Relaxed structures: C8H9NOS

In C8H9NOS at 1.5 GPa, every S atom was replaced by Se or Te. Each began in the structure of C8H9NOS, and the atoms and the lattice relaxed at 1.5 GPa within its symmetry.

C8H9NOS (P-1), at 1.5 GPa, relaxed in rVV10:
{"group": "P-1", "cell": {"a": 5.507, "b": 7.938, "c": 9.132, "alpha": 113.38, "beta": 97.06, "gamma": 97.87}, "sites": [["C", "2i", 0.0184, 0.2873, 0.0024], ["C", "2i", 0.0565, 0.0581, 0.2645], ["C", "2i", 0.1647, 0.0735, 0.7736], ["C", "2i", 0.2012, 0.2467, 0.9076], ["C", "2i", 0.2012, 0.8459, 0.0363], ["C", "2i", 0.2393, 0.0187, 0.1691], ["C", "2i", 0.2866, 0.3148, 0.524], ["C", "2i", 0.3208, 0.7222, 0.3609], ["H", "2i", 0.042, 0.6826, 0.6024], ["H", "2i", 0.0453, 0.4216, 0.1067], ["H", "2i", 0.2167, 0.835, 0.3921], ["H", "2i", 0.2177, 0.5981, 0.3674], ["H", "2i", 0.3049, 0.0399, 0.6979], ["H", "2i", 0.3441, 0.8149, 0.9626], ["H", "2i", 0.3627, 0.6856, 0.2393], ["H", "2i", 0.3724, 0.3503, 0.9379], ["H", "2i", 0.4076, 0.1248, 0.1996], ["N", "2i", 0.0894, 0.2362, 0.3997], ["O", "2i", 0.4496, 0.2017, 0.5175], ["S", "2i", 0.3184, 0.5292, 0.6768]]}

C8H9NOS (P-1), at 1.5 GPa, relaxed in HSE06+D3(BJ):
{"group": "P-1", "cell": {"a": 5.499, "b": 7.931, "c": 9.151, "alpha": 113.74, "beta": 97.56, "gamma": 97.38}, "sites": [["C", "2i", 0.0149, 0.2847, 0.0001], ["C", "2i", 0.0589, 0.0598, 0.2653], ["C", "2i", 0.1591, 0.0714, 0.7727], ["C", "2i", 0.1952, 0.2439, 0.9059], ["C", "2i", 0.2019, 0.8479, 0.0385], ["C", "2i", 0.2392, 0.0202, 0.1704], ["C", "2i", 0.2863, 0.3147, 0.523], ["C", "2i", 0.3264, 0.721, 0.3619], ["H", "2i", 0.0386, 0.6821, 0.6027], ["H", "2i", 0.0417, 0.4187, 0.104], ["H", "2i", 0.2221, 0.8332, 0.3909], ["H", "2i", 0.2224, 0.5986, 0.368], ["H", "2i", 0.2982, 0.038, 0.6978], ["H", "2i", 0.343, 0.8169, 0.9652], ["H", "2i", 0.3645, 0.3472, 0.9361], ["H", "2i", 0.3673, 0.6826, 0.241], ["H", "2i", 0.4051, 0.1261, 0.2007], ["N", "2i", 0.0916, 0.237, 0.3992], ["O", "2i", 0.4483, 0.2047, 0.5179], ["S", "2i", 0.3159, 0.5279, 0.6745]]}

C8H9NOSe (P-1), at 1.5 GPa, relaxed in rVV10:
{"group": "P-1", "cell": {"a": 5.552, "b": 8.084, "c": 9.191, "alpha": 112.79, "beta": 97.83, "gamma": 97.88}, "sites": [["C", "2i", 0.0326, 0.2815, 0.9983], ["C", "2i", 0.0541, 0.0571, 0.2654], ["C", "2i", 0.169, 0.0688, 0.7718], ["C", "2i", 0.1886, 0.8464, 0.0394], ["C", "2i", 0.2112, 0.2385, 0.9041], ["C", "2i", 0.2327, 0.0157, 0.1705], ["C", "2i", 0.291, 0.3062, 0.5216], ["C", "2i", 0.315, 0.7291, 0.3645], ["H", "2i", 0.0366, 0.6878, 0.6023], ["H", "2i", 0.0649, 0.4131, 0.1016], ["H", "2i", 0.2122, 0.8394, 0.3964], ["H", "2i", 0.2145, 0.6071, 0.3718], ["H", "2i", 0.306, 0.0341, 0.6966], ["H", "2i", 0.3287, 0.8145, 0.9664], ["H", "2i", 0.3522, 0.6946, 0.2434], ["H", "2i", 0.3835, 0.3379, 0.9335], ["H", "2i", 0.4025, 0.1172, 0.2], ["N", "2i", 0.0928, 0.2313, 0.3995], ["O", "2i", 0.4529, 0.1969, 0.5162], ["Se", "2i", 0.3256, 0.5356, 0.6884]]}

C8H9NOSe (P-1), at 1.5 GPa, relaxed in HSE06+D3(BJ):
{"group": "P-1", "cell": {"a": 5.541, "b": 8.051, "c": 9.206, "alpha": 113.14, "beta": 98.34, "gamma": 97.47}, "sites": [["C", "2i", 0.0277, 0.2801, 0.997], ["C", "2i", 0.0562, 0.0579, 0.2657], ["C", "2i", 0.1636, 0.0688, 0.7721], ["C", "2i", 0.1906, 0.8483, 0.0413], ["C", "2i", 0.2047, 0.2381, 0.9039], ["C", "2i", 0.2331, 0.0173, 0.1719], ["C", "2i", 0.2902, 0.3062, 0.5205], ["C", "2i", 0.3208, 0.7275, 0.3655], ["H", "2i", 0.0344, 0.6878, 0.6026], ["H", "2i", 0.0591, 0.4115, 0.1001], ["H", "2i", 0.2175, 0.8374, 0.3951], ["H", "2i", 0.2193, 0.6066, 0.3723], ["H", "2i", 0.3001, 0.0347, 0.6979], ["H", "2i", 0.3296, 0.817, 0.969], ["H", "2i", 0.3571, 0.6912, 0.2451], ["H", "2i", 0.3751, 0.338, 0.9338], ["H", "2i", 0.4005, 0.1197, 0.2018], ["N", "2i", 0.094, 0.2315, 0.3989], ["O", "2i", 0.4514, 0.1997, 0.5164], ["Se", "2i", 0.3223, 0.5335, 0.6852]]}

C8H9NOTe (P-1), at 1.5 GPa, relaxed in rVV10:
{"group": "P-1", "cell": {"a": 5.637, "b": 8.531, "c": 9.107, "alpha": 111.52, "beta": 98.37, "gamma": 97.24}, "sites": [["C", "2i", 0.0385, 0.2519, 0.9814], ["C", "2i", 0.0583, 0.066, 0.2778], ["C", "2i", 0.1641, 0.0466, 0.7559], ["C", "2i", 0.1813, 0.863, 0.0524], ["C", "2i", 0.2109, 0.206, 0.8857], ["C", "2i", 0.231, 0.0218, 0.1816], ["C", "2i", 0.2981, 0.3002, 0.5282], ["C", "2i", 0.3088, 0.7321, 0.3588], ["H", "2i", 0.0261, 0.6925, 0.5953], ["H", "2i", 0.0766, 0.3757, 0.0831], ["H", "2i", 0.2078, 0.8369, 0.3868], ["H", "2i", 0.2129, 0.621, 0.3743], ["H", "2i", 0.2968, 0.0104, 0.6798], ["H", "2i", 0.3166, 0.8302, 0.9779], ["H", "2i", 0.3396, 0.6938, 0.2357], ["H", "2i", 0.3818, 0.296, 0.9127], ["H", "2i", 0.4002, 0.113, 0.2078], ["N", "2i", 0.1008, 0.2302, 0.4088], ["O", "2i", 0.4589, 0.1976, 0.5256], ["Te", "2i", 0.3318, 0.543, 0.7104]]}

C8H9NOTe (P-1), at 1.5 GPa, relaxed in HSE06+D3(BJ):
{"group": "P-1", "cell": {"a": 5.649, "b": 8.433, "c": 9.092, "alpha": 111.57, "beta": 98.9, "gamma": 97.04}, "sites": [["C", "2i", 0.0369, 0.2516, 0.9804], ["C", "2i", 0.0608, 0.0668, 0.2786], ["C", "2i", 0.1592, 0.0463, 0.7559], ["C", "2i", 0.1809, 0.8635, 0.0544], ["C", "2i", 0.2068, 0.2059, 0.8856], ["C", "2i", 0.2309, 0.0225, 0.1834], ["C", "2i", 0.2982, 0.301, 0.5277], ["C", "2i", 0.3138, 0.7284, 0.3597], ["H", "2i", 0.0227, 0.692, 0.5943], ["H", "2i", 0.0754, 0.3757, 0.0824], ["H", "2i", 0.2125, 0.833, 0.3846], ["H", "2i", 0.2178, 0.6178, 0.3757], ["H", "2i", 0.2904, 0.0099, 0.6807], ["H", "2i", 0.3145, 0.8307, 0.9805], ["H", "2i", 0.3434, 0.6876, 0.237], ["H", "2i", 0.3766, 0.296, 0.9133], ["H", "2i", 0.3983, 0.1144, 0.2101], ["N", "2i", 0.1034, 0.2309, 0.4089], ["O", "2i", 0.4588, 0.2014, 0.5257], ["Te", "2i", 0.3279, 0.5422, 0.7078]]}
